Relaxed structures: In2Ga4P3Sb3

One point defect at a time was put into In2Ga4P3Sb3: Ga vacancy (next to 4 P); Sb-on-In antisite; Ga-on-Sb antisite (site 2 of 2). The perfect cell has 24 atoms. Its lattice was held, and the atoms relaxed.

In2Ga4P3Sb3 (Pmm2), relaxed in r2SCAN:
{"group": "Pmm2", "cell": {"a": 4.175, "b": 12.777, "c": 5.868}, "sites": [["Ga", "1a", 0, 0, 0.9871], ["Ga", "1d", 0.5, 0.5, 0.5188], ["Ga", "2h", 0.5, 0.1405, 0.4823], ["In", "2g", 0, 0.3081, 0.0266], ["P", "1c", 0.5, 0, 0.7552], ["P", "2g", 0, 0.1399, 0.2593], ["Sb", "1b", 0, 0.5, 0.2574], ["Sb", "2h", 0.5, 0.3161, 0.7226]]}

A neutral Ga vacancy (next to 4 P) in In2Ga4P3Sb3 (Pmm2), 24-atom cell, relaxed in r2SCAN:
{"group": "Amm2", "cell": {"a": 12.777, "b": 8.349, "c": 11.736}, "sites": [["Ga", "2a", 0, 0, 0.516], ["Ga", "4e", 0.5, 0.2425, 0.7428], ["Ga", "8f", 0.1254, 0.2457, 0.7555], ["In", "4c", 0.2776, 0, 0.992], ["In", "4c", 0.303, 0, 0.479], ["P", "4c", 0.0951, 0, 0.869], ["P", "4c", 0.1338, 0, 0.3668], ["P", "4d", 0, 0.242, 0.1091], ["Sb", "2b", 0.5, 0, 0.3702], ["Sb", "2b", 0.5, 0, 0.8882], ["Sb", "8f", 0.3108, 0.2416, 0.6447]]}

A neutral Ga vacancy (next to 4 P) in In2Ga4P3Sb3 (Pmm2), 24-atom cell, relaxed in PBEsol:
{"group": "Amm2", "cell": {"a": 12.736, "b": 8.304, "c": 11.679}, "sites": [["Ga", "2a", 0, 0, 0.5179], ["Ga", "4e", 0.5, 0.2405, 0.7423], ["Ga", "8f", 0.1236, 0.2446, 0.7559], ["In", "4c", 0.2775, 0, 0.9909], ["In", "4c", 0.3021, 0, 0.477], ["P", "4c", 0.0938, 0, 0.8718], ["P", "4c", 0.1321, 0, 0.3661], ["P", "4d", 0, 0.2389, 0.1059], ["Sb", "2b", 0.5, 0, 0.3695], ["Sb", "2b", 0.5, 0, 0.8909], ["Sb", "8f", 0.3099, 0.2405, 0.6456]]}

A neutral Sb-on-In antisite in In2Ga4P3Sb3 (Pmm2), 24-atom cell, relaxed in r2SCAN:
24
Lattice="-4.1746 0 -5.8678 4.1746 0 -5.8678 0 -12.7769 0" pbc="T T T"
In 0 -3.807 -11.608
Sb 0 -8.862 -11.503
Sb 0 -6.211 -10.293
P 0 -1.765 -10.176
P 0 -11.214 -10.073
Ga -2.075 -6.339 -8.745
Ga 2.075 -6.339 -8.745
Sb -2.073 -8.718 -7.564
Sb 2.073 -8.718 -7.564
Sb -2.087 -4.025 -7.504
Sb 2.087 -4.025 -7.504
P -2.104 -0.022 -7.268
P 2.104 -0.022 -7.268
Ga 0 -0.014 -5.939
In 0 -8.851 -5.718
In 0 -3.928 -5.726
Sb 0 -6.387 -4.385
P 0 -11.001 -4.345
P 0 -1.792 -4.34
Ga -2.074 -11.047 -3.019
Ga 2.074 -11.047 -3.019
Ga -2.089 -1.792 -3.035
Ga 2.089 -1.792 -3.035
Ga 0 -0.051 -0.054

A neutral Sb-on-In antisite in In2Ga4P3Sb3 (Pmm2), 24-atom cell, relaxed in PBEsol:
24
Lattice="-4.1518 0 -5.8397 4.1518 0 -5.8397 0 -12.7361 0" pbc="T T T"
In 0 -3.787 -11.529
Sb 0 -8.856 -11.427
Sb 0 -6.205 -10.233
P 0 -1.732 -10.123
P 0 -11.177 -10.037
Ga -2.072 -6.324 -8.682
Ga 2.072 -6.324 -8.682
Sb -2.063 -8.704 -7.525
Sb 2.063 -8.704 -7.525
Sb -2.081 -4.005 -7.471
Sb 2.081 -4.005 -7.471
P -2.087 -0.021 -7.236
P 2.087 -0.021 -7.236
Ga 0 -0.014 -5.925
In 0 -8.827 -5.679
In 0 -3.907 -5.695
Sb 0 -6.364 -4.371
P 0 -10.974 -4.329
P 0 -1.776 -4.323
Ga -2.053 -11.016 -3.014
Ga 2.053 -11.016 -3.014
Ga -2.074 -1.776 -3.029
Ga 2.074 -1.776 -3.029
Ga 0 -0.047 -0.086

A neutral Ga-on-Sb antisite (site 2 of 2) in In2Ga4P3Sb3 (Pmm2), 24-atom cell, relaxed in r2SCAN:
24
Lattice="-4.1746 0 -5.8678 4.1746 0 -5.8678 0 -12.7769 0" pbc="T T T"
In -0.031 -8.831 -11.555
P -0.01 -10.993 -10.215
Sb 0.015 -6.37 -10.217
P -0.014 -1.79 -10.212
Ga -2.087 -6.375 -8.682
Ga 2.087 -6.285 -8.592
Ga 2.087 -4.052 -7.673
Sb 2.087 -8.72 -7.553
Sb -2.087 -8.73 -7.479
Sb -2.087 -4.031 -7.435
P -2.087 -0.006 -7.285
P 2.087 -0.023 -7.328
Ga 0.024 -0.012 -5.95
In 0.031 -8.831 -5.687
In 0.219 -3.921 -5.736
In 3.956 -3.921 -5.736
P 0.01 -10.993 -4.347
Sb -0.015 -6.37 -4.349
P 0.014 -1.79 -4.344
Ga -2.087 -11.012 -3.046
Ga 2.087 -10.994 -3.02
Ga -2.087 -1.92 -2.998
Ga 2.087 -1.788 -3.044
Ga -0.024 -0.012 -0.082

A neutral Ga-on-Sb antisite (site 2 of 2) in In2Ga4P3Sb3 (Pmm2), 24-atom cell, relaxed in PBEsol:
24
Lattice="-4.1518 0 -5.8397 4.1518 0 -5.8397 0 -12.7361 0" pbc="T T T"
In -0.031 -8.807 -11.492
P -0.011 -10.966 -10.165
Sb 0.022 -6.348 -10.172
P -0.012 -1.779 -10.159
Ga -2.076 -6.348 -8.636
Ga 2.076 -6.27 -8.535
Ga 2.076 -4.028 -7.649
Sb 2.076 -8.701 -7.521
Sb -2.076 -8.703 -7.447
Sb -2.076 -4.013 -7.388
P 2.076 -0.025 -7.29
P -2.076 -0.008 -7.244
Ga 0.024 -0.014 -5.93
In 0.031 -8.807 -5.652
In 0.235 -3.903 -5.707
In 3.917 -3.903 -5.707
P 0.011 -10.966 -4.325
Sb -0.022 -6.348 -4.332
P 0.012 -1.779 -4.32
Ga -2.076 -10.986 -3.04
Ga 2.076 -10.965 -3.007
Ga -2.076 -1.898 -2.995
Ga 2.076 -1.783 -3.028
Ga -0.024 -0.014 -0.091
